Relaxed structures: Ba2OsP2

Hydrostatic pressure was applied to Ba2OsP2. The atoms and the lattice relaxed at each pressure.

Ba2OsP2 (I4/mmm), spin-polarized, relaxed in r2SCAN (VASP):
{"group": "I4/mmm", "cell": {"a": 4.623, "c": 14.553}, "sites": [["Ba", "4e", 0, 0, 0.3755], ["Os", "2a", 0, 0, 0], ["P", "4e", 0, 0, 0.1513]]}

Ba2OsP2 (I4/mmm), at 1 GPa, spin-polarized, relaxed in r2SCAN (VASP):
{"group": "I4/mmm", "cell": {"a": 4.583, "c": 14.431}, "sites": [["Ba", "4e", 0, 0, 0.3761], ["Os", "2a", 0, 0, 0], ["P", "4e", 0, 0, 0.1525]]}

Ba2OsP2 (I4/mmm), at 1 GPa, spin-polarized, relaxed in PBEsol (VASP):
{"group": "I4/mmm", "cell": {"a": 4.484, "c": 14.142}, "sites": [["Ba", "4e", 0, 0, 0.3786], ["Os", "2a", 0, 0, 0], ["P", "4e", 0, 0, 0.156]]}

Ba2OsP2 (I4/mmm), at 1 GPa, spin-polarized, relaxed in TM (VASP):
{"group": "I4/mmm", "cell": {"a": 4.51, "c": 14.293}, "sites": [["Ba", "4e", 0, 0, 0.3784], ["Os", "2a", 0, 0, 0], ["P", "4e", 0, 0, 0.1547]]}

Ba2OsP2 (I4/mmm), at 2 GPa, spin-polarized, relaxed in r2SCAN (VASP):
{"group": "I4/mmm", "cell": {"a": 4.548, "c": 14.32}, "sites": [["Ba", "4e", 0, 0, 0.3767], ["Os", "2a", 0, 0, 0], ["P", "4e", 0, 0, 0.1536]]}

Ba2OsP2 (I4/mmm), at 2 GPa, spin-polarized, relaxed in PBEsol (VASP):
{"group": "I4/mmm", "cell": {"a": 4.448, "c": 14.039}, "sites": [["Ba", "4e", 0, 0, 0.3793], ["Os", "2a", 0, 0, 0], ["P", "4e", 0, 0, 0.1571]]}

Ba2OsP2 (I4/mmm), at 2 GPa, spin-polarized, relaxed in TM (VASP):
{"group": "I4/mmm", "cell": {"a": 4.475, "c": 14.19}, "sites": [["Ba", "4e", 0, 0, 0.379], ["Os", "2a", 0, 0, 0], ["P", "4e", 0, 0, 0.1558]]}

Ba2OsP2 (I4/mmm), at 3 GPa, spin-polarized, relaxed in r2SCAN (VASP):
{"group": "I4/mmm", "cell": {"a": 4.515, "c": 14.22}, "sites": [["Ba", "4e", 0, 0, 0.3773], ["Os", "2a", 0, 0, 0], ["P", "4e", 0, 0, 0.1546]]}

Ba2OsP2 (I4/mmm), at 3 GPa, spin-polarized, relaxed in PBEsol (VASP):
{"group": "I4/mmm", "cell": {"a": 4.415, "c": 13.947}, "sites": [["Ba", "4e", 0, 0, 0.3799], ["Os", "2a", 0, 0, 0], ["P", "4e", 0, 0, 0.1582]]}

Ba2OsP2 (I4/mmm), at 4 GPa, spin-polarized, relaxed in r2SCAN (VASP):
{"group": "I4/mmm", "cell": {"a": 4.484, "c": 14.13}, "sites": [["Ba", "4e", 0, 0, 0.3778], ["Os", "2a", 0, 0, 0], ["P", "4e", 0, 0, 0.1555]]}

Ba2OsP2 (I4/mmm), at 4 GPa, spin-polarized, relaxed in PBEsol (VASP):
{"group": "I4/mmm", "cell": {"a": 4.384, "c": 13.863}, "sites": [["Ba", "4e", 0, 0, 0.3804], ["Os", "2a", 0, 0, 0], ["P", "4e", 0, 0, 0.1591]]}

Ba2OsP2 (I4/mmm), at 4 GPa, spin-polarized, relaxed in TM (VASP):
{"group": "I4/mmm", "cell": {"a": 4.413, "c": 14.012}, "sites": [["Ba", "4e", 0, 0, 0.38], ["Os", "2a", 0, 0, 0], ["P", "4e", 0, 0, 0.1577]]}
